Relaxed structures: CdSn5Te6

In CdSn5Te6, a fraction x of the Te atoms was replaced by S. Every composition used one cell of 12 atoms with 6 of these sites, and the atoms and the lattice relaxed.

CdSn5Te5S (Cm), relaxed in PBEsol (VASP):
{"group": "Cm", "cell": {"a": 7.587, "b": 12.958, "c": 7.721, "beta": 110.75}, "sites": [["Cd", "2a", 0.4882, 0.5, 0.0354], ["S", "2a", 0.2553, 0, 0.7218], ["Sn", "2a", 0.4756, 0, 0.5116], ["Sn", "4b", 0.0206, 0.157, 0.5191], ["Sn", "4b", 0.4873, 0.16, 0.9913], ["Te", "2a", 0.2472, 0.5, 0.2548], ["Te", "4b", 0.2438, 0.1706, 0.2288], ["Te", "4b", 0.2652, 0.3438, 0.7489]]}

CdSn5Te2S4 (C2/m), unstable to distortion according to a learned potential, relaxed in PBEsol (VASP):
{"group": "C2/m", "cell": {"a": 7.176, "b": 12.535, "c": 7.194, "beta": 108.58}, "sites": [["Cd", "2a", 0, 0, 0], ["S", "8j", 0.2474, 0.3396, 0.7471], ["Sn", "2d", 0, 0.5, 0.5], ["Sn", "4g", 0, 0.3155, 0], ["Sn", "4h", 0, 0.1836, 0.5], ["Te", "4i", 0.2418, 0, 0.7627]]}

CdSn5TeS5 (Cm), relaxed in PBEsol (VASP):
{"group": "Cm", "cell": {"a": 7.029, "b": 12.345, "c": 7.194, "beta": 109.05}, "sites": [["Cd", "2a", 0.4704, 0.5, 0.9947], ["S", "2a", 0.2697, 0.5, 0.2548], ["S", "4b", 0.2423, 0.1509, 0.2575], ["S", "4b", 0.258, 0.3328, 0.7727], ["Sn", "2a", 0.499, 0, 0.4765], ["Sn", "4b", 0.0153, 0.3188, 0.9957], ["Sn", "4b", 0.4918, 0.332, 0.4774], ["Te", "2a", 0.2461, 0, 0.7675]]}

CdSn5S6 (C2/m), unstable to distortion according to a learned potential, relaxed in r2SCAN (VASP):
{"group": "C2/m", "cell": {"a": 7.11, "b": 12.135, "c": 7.132, "beta": 109.23}, "sites": [["Cd", "2a", 0, 0, 0], ["S", "4i", 0.234, 0, 0.735], ["S", "8j", 0.2333, 0.1586, 0.232], ["Sn", "2d", 0, 0.5, 0.5], ["Sn", "4g", 0, 0.3256, 0], ["Sn", "4h", 0, 0.1591, 0.5]]}

CdSn5S6 (C2/m), unstable to distortion according to a learned potential, relaxed in PBEsol (VASP):
{"group": "C2/m", "cell": {"a": 6.995, "b": 12.011, "c": 7.017, "beta": 109.39}, "sites": [["Cd", "2a", 0, 0, 0], ["S", "4i", 0.2393, 0, 0.7468], ["S", "8j", 0.2388, 0.1601, 0.2386], ["Sn", "2d", 0, 0.5, 0.5], ["Sn", "4g", 0, 0.3307, 0], ["Sn", "4h", 0, 0.1635, 0.5]]}
